Trigonal LaMg2Ge2 from first principles

LaMg2Ge2 was derived from LaAl2Ge2 (P-3m1) by replacing Al by Mg.

The geometry is from PBEsol (VASP, 500 eV cutoff) under symmetry constraints. Values from the machine-learned potential PET-OMat-S follow a separate relaxation.

Computing times, on virtual CPUs of a shared server
Method | k-points | One run
PBEsol (VASP) | 11×11×6 | 2.5 min on 1 CPU
LAK (VASP) | 11×11×6 | 6 min on 2 CPUs
PET-OMat-S | n/a | under 1 s on 1 CPU
One run is the wall time to compute the 5-atom cell from scratch, at fixed geometry with those k-points, plus any analysis of its bands, orbitals and charges, which differs between methods.

The plasma energy is the unscreened one, from the bands' slopes on the Fermi surface, which was sampled on a fine grid of its own, and not on the k-mesh. It is not the plasmon's energy, which is shifted by transitions between bands. Among metals that have been measured, Drude fits to optical data mostly come within 10% of such values for simple and noble metals. They are up to about 40% lower for transition metals and their compounds, and lower still for strongly correlated ones. The mean over directions is a root mean square. The product ρλ of resistivity and mean free path follows from the Fermi surface alone, which was sampled on a fine grid of its own, and not on the k-mesh. It assumes one mean free path λ for all electrons, and gives neither ρ nor λ by itself. The smaller it is, the less resistivity a thin film's or wire's surfaces add. As a guide to real films it is rough: among metals that have been measured, fits to resistivity against thickness match it for some, and are larger for most, at times tenfold. The mean over directions is a harmonic one.

Formation energy (eV/atom): PBEsol gives −0.492, PET-OMat-S gives −0.497
Volume per atom (Å³): PBEsol gives 24.46, PET-OMat-S gives 25.38
Drude plasma energy (mean over directions), in eV: PBEsol gives 4.26
Resistivity times mean free path, ρλ (mean over directions), in 10⁻¹⁶ Ω m²: PBEsol gives 15.5

It has no band gap in PBEsol, and the states at the Fermi level are mainly Ge p.

At 0 K, PET-OMat-S finds no imaginary vibration in a supercell of 40 atoms.

data_LaMg2Ge2
_symmetry_space_group_name_H-M 'P-3m1'
_symmetry_Int_Tables_number 164
_cell_length_a 4.462
_cell_length_b 4.462
_cell_length_c 7.092
_cell_angle_alpha 90
_cell_angle_beta 90
_cell_angle_gamma 120
loop_
_atom_site_label
_atom_site_fract_x
_atom_site_fract_y
_atom_site_fract_z
Mg1 0.6667 0.3333 0.3652
Ge1 0.3333 0.6667 0.2395
La1 0 0 0